Orthorhombic Lu4GdPd2In4 from first principles

The starting structure is that of Lu5Pd2In4 (Pbam), with the Lu on one of its sites replaced by Gd.

VASP relaxed the atoms and the lattice in PBE+U, with PBE PAW potentials (Pd, In_d, Gd, Lu_3), a 520 eV cutoff, Gaussian smearing of 0.1 eV, U = 6 eV on Gd f and 3×2×8 k-points along the computed cell's own vectors. The spins are collinear and spin–orbit coupling is left out, so no moment has an orbital part. An atom's moment is the part within a sphere round it, so the atoms' moments needn't add up to the cell's.

Computing times, on virtual CPUs of a shared Intel Xeon server
Method | k-points | Work | Runs | Total CPU time
PBE+U (VASP) | 3×2×8 | 1 cell of 22 atoms, relaxed | 3 | 15 h
A total includes any relaxation, mostly from another method's geometry, and further runs for band edges, spin states, other properties or references, whose cells and meshes can differ.

The PBE+U formation energy is against the pure elements, each relaxed by the same method, and has no fitted corrections. In a test on known compounds, such values lay typically 0.05 eV per atom from measured enthalpies, and over 0.18 in one case of ten. It doesn't show whether the crystal is stable against other compounds.

The crystal is orthorhombic (Pbam). Its 22-atom cell in POSCAR format:
Lu4GdPd2In4
1.0
8.061 0 0
0 18.0767 0
0 0 3.5871
Pd In Gd Lu
4 8 2 8
Direct
0.5284 0.1961 0.5
0.4716 0.8039 0.5
0.9716 0.6961 0.5
0.0284 0.3039 0.5
0.7012 0.9329 0.5
0.2988 0.0671 0.5
0.7988 0.4329 0.5
0.2012 0.5671 0.5
0.5792 0.6516 0.5
0.4208 0.3484 0.5
0.9208 0.1516 0.5
0.0792 0.8484 0.5
0.5 0.5 0
0 0 0
0.7428 0.282 0
0.2572 0.718 0
0.7572 0.782 0
0.2428 0.218 0
0.6197 0.0849 0
0.3803 0.9151 0
0.8803 0.5849 0
0.1197 0.4151 0

Spin moments in μB, in the same order of atoms:
PBE+U: 0.00 0.00 0.00 0.00 −0.01 −0.01 −0.01 −0.01 −0.01 −0.01 −0.01 −0.01 7.05 7.05 −0.01 −0.01 −0.01 −0.01 0.02 0.02 0.02 0.02

Property | Method and value
Net spin moment of the 22-atom cell | PBE+U gives 15.10 μB
Formation energy | PBE+U gives −0.687 eV/atom
Volume | PBE+U gives 23.76 Å³ per atom

In PBE+U the state given has parallel spins, and no gap or one of under 0.1 eV. Its spins started with sizes of 7 μB on Gd. The crystal was relaxed from a start with parallel spins. No other order was tried, so the true one is left open. The relaxation kept the symmetry of the atoms and their starting spins. Any distortions of under 0.02 Å were then averaged out.